YScBi2O6 (R3)

YScBi2O6 was built from ScAlO3 (R32; itself made from Al2O3 by substitution) by replacing 50% of the Sc by Y in an ordered pattern, then replacing Al by Bi.

Structure relaxed by PBEsol in the program VASP. Also run on that structure: mBJ (VASP). Relaxed separately: the machine-learned potential MACE-MPA-0.

Computing times, on virtual CPUs of a shared server
Method | k-points | Work | Runs | Total CPU time
PBEsol (VASP) | 7×7×7 | 5 cells of 10 atoms, relaxed | 49 | 83 min
mBJ (VASP) | 7×7×7 | 5 cells of 10 atoms, fixed geometry | 16 | 2 h
MACE-MPA-0 | n/a | 5 cells of 10 atoms, relaxed, some with phonons and elastic constants | 169 | 2.9 min
This crystal was computed as one of a series. A total includes any relaxation, mostly from another method's geometry, and further runs for band edges, spin states, other properties or references, whose cells and meshes can differ.

Spin-orbit coupling is left out of the properties listed below, though the crystal holds Bi.

The crystal is trigonal (R3). Its primitive cell in JSON:
{"lattice_angstrom": [[2.9021, 1.6755, 4.9972], [-2.9021, 1.6755, 4.9972], [0.0, -3.351, 4.9972]], "species": ["O", "O", "O", "O", "O", "O", "Bi", "Bi", "Y", "Sc"], "fractional": [[0.7378, 0.2796, 0.9925], [0.1922, 0.4772, 0.8243], [0.2796, 0.9925, 0.7378], [0.9925, 0.7378, 0.2796], [0.4772, 0.8243, 0.1922], [0.8243, 0.1922, 0.4772], [0.3919, 0.3919, 0.3919], [0.6114, 0.6114, 0.6114], [0.8894, 0.8894, 0.8894], [0.1037, 0.1037, 0.1037]]}

Property | Method and value
Band gap (eV) | PBEsol gives 2.44, mBJ gives 3.29
Formation energy (eV/atom) | PBEsol gives −2.408, MACE-MPA-0 gives −2.475
Volume per atom (Å³) | PBEsol gives 14.58, MACE-MPA-0 gives 15.22
Bulk modulus (GPa) | MACE-MPA-0 gives 127
Harmonic-mean electron mass (m_e) | PBEsol gives 1.206

In PBEsol the gap is indirect; the valence edge is mainly O p; the conduction edge is mainly Bi p and O p.

At 0 K, MACE-MPA-0 finds a vibration that is very soft or unstable.